Relaxed structures: Ca2ScNbO6

In Ca2ScNbO6, every Ca atom was replaced by Mg, Ba or Pb. Each began in the structure of Ca2ScNbO6, and the atoms and the lattice relaxed within its symmetry.

Pb2ScNbO6 (P4/mmm), held on the lattice of Ca2ScNbO6, relaxed in r2SCAN (VASP):
{"group": "P4/mmm", "cell": {"a": 4.004, "c": 8.059}, "sites": [["Nb", "1c", 0.5, 0.5, 0], ["O", "2e", 0, 0.5, 0.5], ["O", "2f", 0, 0.5, 0], ["O", "2h", 0.5, 0.5, 0.2402], ["Pb", "2g", 0, 0, 0.2782], ["Sc", "1d", 0.5, 0.5, 0.5]]}

Pb2ScNbO6 (P4/mmm), held on the lattice of Ca2ScNbO6, relaxed in PBE (Quantum ESPRESSO):
{"group": "P4/mmm", "cell": {"a": 4.024, "c": 8.111}, "sites": [["Nb", "1c", 0.5, 0.5, 0], ["O", "2e", 0, 0.5, 0.5], ["O", "2f", 0, 0.5, 0], ["O", "2h", 0.5, 0.5, 0.2403], ["Pb", "2g", 0, 0, 0.2782], ["Sc", "1d", 0.5, 0.5, 0.5]]}
